Relaxed structures: Ni2GeSi

Biaxial strain was applied to Ni2GeSi in the (001) plane. Positive strain is tensile. Indices refer to the conventional cell of the ordered crystal (P21/m). The atoms and the rest of the lattice relaxed, so that the only stress is the imposed one.

Ni2GeSi (P21/m), relaxed in PBEsol (Quantum ESPRESSO):
{"group": "P2_1/m", "cell": {"a": 5.238, "b": 3.372, "c": 11.276, "beta": 90.08}, "sites": [["Ge", "2e", 0.1873, 0.25, 0.4565], ["Ge", "2e", 0.3141, 0.75, 0.7119], ["Ni", "2e", 0.0003, 0.75, 0.3375], ["Ni", "2e", 0.0151, 0.25, 0.1508], ["Ni", "2e", 0.4914, 0.75, 0.4019], ["Ni", "2e", 0.493, 0.75, 0.9102], ["Si", "2e", 0.1799, 0.25, 0.9577], ["Si", "2e", 0.3178, 0.75, 0.2015]]}

Ni2GeSi (P21/m), relaxed in LDA (CP2K):
{"group": "P2_1/m", "cell": {"a": 5.169, "b": 3.345, "c": 11.161, "beta": 90.08}, "sites": [["Ge", "2e", 0.1887, 0.25, 0.4561], ["Ge", "2e", 0.3128, 0.75, 0.7116], ["Ni", "2e", 0.001, 0.75, 0.3378], ["Ni", "2e", 0.0145, 0.25, 0.151], ["Ni", "2e", 0.4924, 0.75, 0.4019], ["Ni", "2e", 0.4931, 0.75, 0.91], ["Si", "2e", 0.1806, 0.25, 0.9575], ["Si", "2e", 0.317, 0.75, 0.2011]]}

Ni2GeSi (P21/m), -2% biaxial strain in the (001) plane, relaxed in PBEsol (Quantum ESPRESSO):
{"group": "P2_1/m", "cell": {"a": 5.134, "b": 3.305, "c": 11.531, "beta": 90.09}, "sites": [["Ge", "2e", 0.1878, 0.25, 0.4586], ["Ge", "2e", 0.3141, 0.75, 0.7145], ["Ni", "2e", 0.001, 0.75, 0.3383], ["Ni", "2e", 0.0148, 0.25, 0.1497], ["Ni", "2e", 0.4923, 0.75, 0.9097], ["Ni", "2e", 0.4929, 0.75, 0.4004], ["Si", "2e", 0.1799, 0.25, 0.9598], ["Si", "2e", 0.3174, 0.75, 0.2031]]}

Ni2GeSi (P21/m), -2% biaxial strain in the (001) plane, relaxed in LDA (CP2K):
{"group": "P2_1/m", "cell": {"a": 5.064, "b": 3.278, "c": 11.419, "beta": 90.09}, "sites": [["Ge", "2e", 0.1891, 0.25, 0.4582], ["Ge", "2e", 0.3129, 0.75, 0.7142], ["Ni", "2e", 0.0015, 0.75, 0.3387], ["Ni", "2e", 0.0141, 0.25, 0.1498], ["Ni", "2e", 0.4925, 0.75, 0.9094], ["Ni", "2e", 0.4937, 0.75, 0.4003], ["Si", "2e", 0.1808, 0.25, 0.9596], ["Si", "2e", 0.3166, 0.75, 0.2029]]}

Ni2GeSi (P21/m), -1% biaxial strain in the (001) plane, relaxed in PBEsol (Quantum ESPRESSO):
{"group": "P2_1/m", "cell": {"a": 5.186, "b": 3.339, "c": 11.394, "beta": 90.09}, "sites": [["Ge", "2e", 0.1874, 0.25, 0.4575], ["Ge", "2e", 0.3142, 0.75, 0.7132], ["Ni", "2e", 0.0006, 0.75, 0.3378], ["Ni", "2e", 0.015, 0.25, 0.1504], ["Ni", "2e", 0.4921, 0.75, 0.4013], ["Ni", "2e", 0.4925, 0.75, 0.91], ["Si", "2e", 0.1799, 0.25, 0.9587], ["Si", "2e", 0.3176, 0.75, 0.2023]]}

Ni2GeSi (P21/m), -1% biaxial strain in the (001) plane, relaxed in LDA (CP2K):
{"group": "P2_1/m", "cell": {"a": 5.116, "b": 3.312, "c": 11.282, "beta": 90.09}, "sites": [["Ge", "2e", 0.1886, 0.25, 0.4571], ["Ge", "2e", 0.313, 0.75, 0.7128], ["Ni", "2e", 0.0011, 0.75, 0.3381], ["Ni", "2e", 0.0144, 0.25, 0.1505], ["Ni", "2e", 0.4927, 0.75, 0.9098], ["Ni", "2e", 0.493, 0.75, 0.4014], ["Si", "2e", 0.1806, 0.25, 0.9585], ["Si", "2e", 0.3169, 0.75, 0.202]]}

Ni2GeSi (P21/m), +1% biaxial strain in the (001) plane, relaxed in PBEsol (Quantum ESPRESSO):
{"group": "P2_1/m", "cell": {"a": 5.291, "b": 3.406, "c": 11.166, "beta": 90.08}, "sites": [["Ge", "2e", 0.1875, 0.25, 0.4556], ["Ge", "2e", 0.3137, 0.75, 0.7107], ["Ni", "2e", 0.0003, 0.75, 0.3373], ["Ni", "2e", 0.015, 0.25, 0.1511], ["Ni", "2e", 0.4908, 0.75, 0.4023], ["Ni", "2e", 0.4935, 0.75, 0.9103], ["Si", "2e", 0.1801, 0.25, 0.9567], ["Si", "2e", 0.3176, 0.75, 0.2007]]}

Ni2GeSi (P21/m), +1% biaxial strain in the (001) plane, relaxed in LDA (CP2K):
{"group": "P2_1/m", "cell": {"a": 5.219, "b": 3.379, "c": 11.051, "beta": 90.08}, "sites": [["Ge", "2e", 0.189, 0.25, 0.4551], ["Ge", "2e", 0.3124, 0.75, 0.7105], ["Ni", "2e", 0.001, 0.75, 0.3375], ["Ni", "2e", 0.0145, 0.25, 0.1513], ["Ni", "2e", 0.4919, 0.75, 0.4023], ["Ni", "2e", 0.4936, 0.75, 0.9102], ["Si", "2e", 0.1807, 0.25, 0.9564], ["Si", "2e", 0.3171, 0.75, 0.2003]]}

Ni2GeSi (P21/m), +2% biaxial strain in the (001) plane, relaxed in PBEsol (Quantum ESPRESSO):
{"group": "P2_1/m", "cell": {"a": 5.343, "b": 3.44, "c": 11.029, "beta": 90.08}, "sites": [["Ge", "2e", 0.1878, 0.25, 0.4544], ["Ge", "2e", 0.3133, 0.75, 0.7091], ["Ni", "2e", 0, 0.25, 0.663], ["Ni", "2e", 0.0149, 0.25, 0.1515], ["Ni", "2e", 0.4901, 0.75, 0.4028], ["Ni", "2e", 0.494, 0.75, 0.9104], ["Si", "2e", 0.1803, 0.25, 0.9554], ["Si", "2e", 0.3174, 0.75, 0.1996]]}

Ni2GeSi (P21/m), +2% biaxial strain in the (001) plane, relaxed in LDA (CP2K):
{"group": "P2_1/m", "cell": {"a": 5.271, "b": 3.412, "c": 10.924, "beta": 90.08}, "sites": [["Ge", "2e", 0.1893, 0.25, 0.454], ["Ge", "2e", 0.312, 0.75, 0.7091], ["Ni", "2e", 0.0009, 0.75, 0.3372], ["Ni", "2e", 0.0144, 0.25, 0.1516], ["Ni", "2e", 0.4913, 0.75, 0.4027], ["Ni", "2e", 0.4941, 0.75, 0.9104], ["Si", "2e", 0.1808, 0.25, 0.9552], ["Si", "2e", 0.3169, 0.75, 0.1993]]}

Ni2GeSi (P21/m), +2% biaxial strain in the (001) plane, other dimensions held, relaxed in PBEsol (Quantum ESPRESSO):
{"group": "P2_1/m", "cell": {"a": 5.343, "b": 3.44, "c": 11.275, "beta": 90.08}, "sites": [["Ge", "2e", 0.1895, 0.25, 0.4555], ["Ge", "2e", 0.3118, 0.75, 0.711], ["Ni", "2e", 0.0019, 0.75, 0.3377], ["Ni", "2e", 0.0142, 0.25, 0.1503], ["Ni", "2e", 0.4921, 0.75, 0.4014], ["Ni", "2e", 0.4949, 0.75, 0.9098], ["Si", "2e", 0.1814, 0.25, 0.9569], ["Si", "2e", 0.3163, 0.75, 0.2007]]}

Ni2GeSi (P21/m), +2% biaxial strain in the (001) plane, other dimensions held, relaxed in LDA (CP2K):
{"group": "P2_1/m", "cell": {"a": 5.271, "b": 3.412, "c": 11.164, "beta": 90.08}, "sites": [["Ge", "2e", 0.1911, 0.25, 0.4551], ["Ge", "2e", 0.3103, 0.75, 0.7107], ["Ni", "2e", 0.0027, 0.75, 0.3379], ["Ni", "2e", 0.0134, 0.25, 0.1505], ["Ni", "2e", 0.4932, 0.75, 0.4015], ["Ni", "2e", 0.4951, 0.75, 0.9097], ["Si", "2e", 0.1821, 0.25, 0.9567], ["Si", "2e", 0.3156, 0.75, 0.2004]]}
